Relaxed structures: Ga4NP2As

In Ga4NP2As, every Ga atom was replaced by Al or In. Each began in the structure of Ga4NP2As, and the atoms and the lattice relaxed within its symmetry.

Ga4NP2As (P-4m2), relaxed in LAK (VASP):
{"group": "P-4m2", "cell": {"a": 3.799, "c": 10.568}, "sites": [["As", "1c", 0.5, 0.5, 0.5], ["Ga", "2g", 0, 0.5, 0.3564], ["Ga", "2g", 0, 0.5, 0.9079], ["N", "1b", 0.5, 0.5, 0], ["P", "2e", 0, 0, 0.2243]]}

Al4NP2As (P-4m2), relaxed in LAK (VASP):
{"group": "P-4m2", "cell": {"a": 3.746, "c": 10.365}, "sites": [["Al", "2g", 0, 0.5, 0.3532], ["Al", "2g", 0, 0.5, 0.9181], ["As", "1c", 0.5, 0.5, 0.5], ["N", "1b", 0.5, 0.5, 0], ["P", "2e", 0, 0, 0.2176]]}

In4NP2As (P-4m2), relaxed in LAK (VASP):
{"group": "P-4m2", "cell": {"a": 4.129, "c": 11.458}, "sites": [["As", "1c", 0.5, 0.5, 0.5], ["In", "2g", 0, 0.5, 0.3572], ["In", "2g", 0, 0.5, 0.9075], ["N", "1b", 0.5, 0.5, 0], ["P", "2e", 0, 0, 0.2246]]}

Al4NP2As (P-4m2), held on the lattice of Ga4NP2As, relaxed in LAK (VASP):
{"group": "P-4m2", "cell": {"a": 3.796, "c": 10.588}, "sites": [["Al", "2g", 0, 0.5, 0.3539], ["Al", "2g", 0, 0.5, 0.9156], ["As", "1c", 0.5, 0.5, 0.5], ["N", "1b", 0.5, 0.5, 0], ["P", "2e", 0, 0, 0.219]]}
